Relaxed structures: AgBSe2

In AgBSe2, every Se atom was replaced by S or Te. Each began in the structure of AgBSe2, and the atoms and the lattice relaxed within its symmetry.

AgBSe2 (C2/m), relaxed in r2SCAN+D3(BJ) (our DFT code):
{"group": "C2/m", "cell": {"a": 10.745, "b": 7.605, "c": 4.0, "beta": 103.29}, "sites": [["Ag", "4e", 0.25, 0.25, 0], ["B", "4i", 0.0438, 0, 0.3519], ["Se", "4g", 0, 0.2093, 0], ["Se", "4i", 0.2381, 0, 0.5452]]}

AgBSe2 (C2/m), relaxed in HISS (our DFT code):
{"group": "C2/m", "cell": {"a": 10.72, "b": 7.87, "c": 4.043, "beta": 105.31}, "sites": [["Ag", "4e", 0.25, 0.25, 0], ["B", "4i", 0.0445, 0, 0.3574], ["Se", "4g", 0, 0.1972, 0], ["Se", "4i", 0.2384, 0, 0.5784]]}

AgBSe2 (C2/m), relaxed in LDA (SIESTA):
{"group": "C2/m", "cell": {"a": 10.74, "b": 7.425, "c": 3.989, "beta": 102.68}, "sites": [["Ag", "4e", 0.25, 0.25, 0], ["B", "4i", 0.0432, 0, 0.3476], ["Se", "4g", 0, 0.2163, 0], ["Se", "4i", 0.2388, 0, 0.5311]]}

AgBS2 (C2/m), relaxed in PBEsol (our DFT code):
{"group": "C2/m", "cell": {"a": 10.266, "b": 7.31, "c": 3.823, "beta": 105.02}, "sites": [["Ag", "4e", 0.25, 0.25, 0], ["B", "4i", 0.046, 0, 0.3453], ["S", "4g", 0, 0.201, 0], ["S", "4i", 0.2356, 0, 0.5576]]}

AgBS2 (C2/m), relaxed in HSE06 (our DFT code):
{"group": "C2/m", "cell": {"a": 10.319, "b": 7.601, "c": 3.877, "beta": 106.88}, "sites": [["Ag", "4e", 0.25, 0.25, 0], ["B", "4i", 0.0467, 0, 0.3513], ["S", "4g", 0, 0.191, 0], ["S", "4i", 0.2363, 0, 0.5858]]}

AgBS2 (C2/m), relaxed in HISS (our DFT code):
{"group": "C2/m", "cell": {"a": 10.255, "b": 7.604, "c": 3.871, "beta": 107.0}, "sites": [["Ag", "4e", 0.25, 0.25, 0], ["B", "4i", 0.0471, 0, 0.3523], ["S", "4g", 0, 0.1897, 0], ["S", "4i", 0.237, 0, 0.5905]]}

AgBS2 (C2/m), relaxed in LDA (SIESTA):
{"group": "C2/m", "cell": {"a": 10.256, "b": 7.155, "c": 3.807, "beta": 104.46}, "sites": [["Ag", "4e", 0.25, 0.25, 0], ["B", "4i", 0.046, 0, 0.3416], ["S", "4g", 0, 0.2069, 0], ["S", "4i", 0.2365, 0, 0.5448]]}

AgBTe2 (C2/m), relaxed in PBEsol (our DFT code):
{"group": "C2/m", "cell": {"a": 11.368, "b": 7.966, "c": 4.252, "beta": 100.93}, "sites": [["Ag", "4e", 0.25, 0.25, 0], ["B", "4i", 0.0417, 0, 0.3592], ["Te", "4g", 0, 0.2175, 0], ["Te", "4i", 0.2414, 0, 0.542]]}

AgBTe2 (C2/m), relaxed in r2SCAN+D3(BJ) (our DFT code):
{"group": "C2/m", "cell": {"a": 11.418, "b": 8.052, "c": 4.277, "beta": 100.95}, "sites": [["Ag", "4e", 0.25, 0.25, 0], ["B", "4i", 0.042, 0, 0.3608], ["Te", "4g", 0, 0.216, 0], ["Te", "4i", 0.2416, 0, 0.5463]]}

AgBTe2 (C2/m), relaxed in HSE06 (our DFT code):
{"group": "C2/m", "cell": {"a": 11.458, "b": 8.283, "c": 4.335, "beta": 102.63}, "sites": [["Ag", "4e", 0.25, 0.25, 0], ["B", "4i", 0.0419, 0, 0.3644], ["Te", "4g", 0, 0.2056, 0], ["Te", "4i", 0.2404, 0, 0.5703]]}

AgBTe2 (C2/m), relaxed in HISS (our DFT code):
{"group": "C2/m", "cell": {"a": 11.418, "b": 8.292, "c": 4.335, "beta": 102.77}, "sites": [["Ag", "4e", 0.25, 0.25, 0], ["B", "4i", 0.0422, 0, 0.3652], ["Te", "4g", 0, 0.2039, 0], ["Te", "4i", 0.2405, 0, 0.5746]]}

AgBTe2 (C2/m), relaxed in LDA (SIESTA):
{"group": "C2/m", "cell": {"a": 11.379, "b": 7.831, "c": 4.245, "beta": 100.43}, "sites": [["Ag", "4e", 0.25, 0.25, 0], ["B", "4i", 0.0415, 0, 0.3559], ["Te", "4g", 0, 0.2239, 0], ["Te", "4i", 0.2421, 0, 0.5293]]}

AgBS2 (C2/m), held on the lattice of AgBSe2, relaxed in r2SCAN (our DFT code):
{"group": "C2/m", "cell": {"a": 10.808, "b": 7.744, "c": 4.024, "beta": 103.78}, "sites": [["Ag", "4e", 0.25, 0.25, 0], ["B", "4i", 0.0446, 0, 0.3451], ["S", "4g", 0, 0.1858, 0], ["S", "4i", 0.2246, 0, 0.566]]}

AgBS2 (C2/m), held on the lattice of AgBSe2, relaxed in PBEsol (our DFT code):
{"group": "C2/m", "cell": {"a": 10.714, "b": 7.565, "c": 3.981, "beta": 103.24}, "sites": [["Ag", "4e", 0.25, 0.25, 0], ["B", "4i", 0.0446, 0, 0.3432], ["S", "4g", 0, 0.1895, 0], ["S", "4i", 0.2251, 0, 0.5634]]}

AgBS2 (C2/m), held on the lattice of AgBSe2, relaxed in HSE06 (our DFT code):
{"group": "C2/m", "cell": {"a": 10.775, "b": 7.858, "c": 4.049, "beta": 105.19}, "sites": [["Ag", "4e", 0.25, 0.25, 0], ["B", "4i", 0.0448, 0, 0.3482], ["S", "4g", 0, 0.1806, 0], ["S", "4i", 0.2253, 0, 0.5852]]}

AgBS2 (C2/m), held on the lattice of AgBSe2, relaxed in HISS (our DFT code):
{"group": "C2/m", "cell": {"a": 10.721, "b": 7.869, "c": 4.042, "beta": 105.3}, "sites": [["Ag", "4e", 0.25, 0.25, 0], ["B", "4i", 0.0451, 0, 0.3494], ["S", "4g", 0, 0.1794, 0], ["S", "4i", 0.2258, 0, 0.589]]}

AgBS2 (C2/m), held on the lattice of AgBSe2, relaxed in LDA (SIESTA):
{"group": "C2/m", "cell": {"a": 10.74, "b": 7.425, "c": 3.989, "beta": 102.69}, "sites": [["Ag", "4e", 0.25, 0.25, 0], ["B", "4i", 0.0446, 0, 0.3394], ["S", "4g", 0, 0.1941, 0], ["S", "4i", 0.2255, 0, 0.5526]]}
